Relaxed structures: Cu2InGaTe4

In Cu2InGaTe4, every Cu atom was replaced by Li or Au. Each began in the structure of Cu2InGaTe4, and the atoms and the lattice relaxed within its symmetry.

Cu2InGaTe4 (I-42m), relaxed in PBEsol (GPAW):
{"group": "I-42m", "cell": {"a": 6.097, "c": 12.094}, "sites": [["Cu", "4d", 0, 0.5, 0.25], ["Ga", "2b", 0, 0, 0.5], ["In", "2a", 0, 0, 0], ["Te", "8i", 0.2385, 0.2385, 0.3618]]}

Li2InGaTe4 (I-42m), relaxed in PBEsol (GPAW):
{"group": "I-42m", "cell": {"a": 6.152, "c": 12.929}, "sites": [["Ga", "2b", 0, 0, 0.5], ["In", "2a", 0, 0, 0], ["Li", "4d", 0, 0.5, 0.25], ["Te", "8i", 0.2377, 0.2377, 0.3741]]}

Au2InGaTe4 (I-42m), relaxed in r2SCAN (VASP):
{"group": "I-42m", "cell": {"a": 6.324, "c": 12.671}, "sites": [["Au", "4d", 0, 0.5, 0.25], ["Ga", "2b", 0, 0, 0.5], ["In", "2a", 0, 0, 0], ["Te", "8i", 0.2376, 0.2376, 0.3723]]}
